Crystal record: Ag7Sn3 (C2/m)

The starting structure is a calculated one from the Alexandria database (agm003291149).

Method
r2SCAN: meta-GGA DFT, gave the structure
HSE06: hybrid DFT, relaxed for itself
PBEsol: plane-wave DFT, relaxed for itself
PET-OMat-S: machine-learned potential, relaxed for itself

Computing times, on virtual CPUs of a shared AMD EPYC server
Method | k-points | One run
r2SCAN | 8×8×5 | 1.8 min on 2 CPUs
PBEsol | 8×8×5 | 87 s on 1 CPU
r2SCAN (second run) | 8×8×5 | 83 s on 1 CPU
HSE06 | 8×8×5 | 54 s on 16 CPUs
PET-OMat-S | n/a | under 1 s on 1 CPU
One run is the wall time to compute the 10-atom cell from scratch, at fixed geometry with those k-points, plus any analysis of its bands, orbitals and charges, which differs between methods.

HSE06 tends to make a metal's bands too wide and its moments too large, so a GGA is often nearer to measurement. The density of states is a broadened average over interpolated bands, and can be 20% or more from the value at the Fermi level itself.

Properties
Property | r2SCAN | HSE06 | PBEsol | PET-OMat-S
Formation energy (eV/atom) | 0.067 | 0.017 | −0.013 | 0.000
Volume per atom (Å³) | 19.42 | 19.67 | 18.74 | 19.95
Bulk modulus (GPa) | 82 | n/a | 93 | 71
Density of states within 0.4 eV of E_F (states/eV per atom) | 0.30 | 0.27 | 0.31 | n/a
Shear modulus (GPa) | 15 | n/a | 18 | 14
Debye temperature from elasticity (K) | 160 | n/a | 173 | 155

It has no band gap in r2SCAN. It has none in HSE06 either.

Stability
At 0 K, PBEsol finds no imaginary vibration at the zone centre. In r2SCAN it is unstable against its elements.

Structure
The crystal is monoclinic, C2/m (No. 12), with a = 15.589 Å, b = 4.193 Å, c = 6.068 Å, β = 101.7°. Its sites are Ag 2a (0, 0, 0), 4i (0.2003, 0, 0.601), 4i (0.4024, 0, 0.198), 4i (0.5974, 0, 0.303); Sn 2c (0, 0, 1/2), 4i (0.1941, 0, 0.112).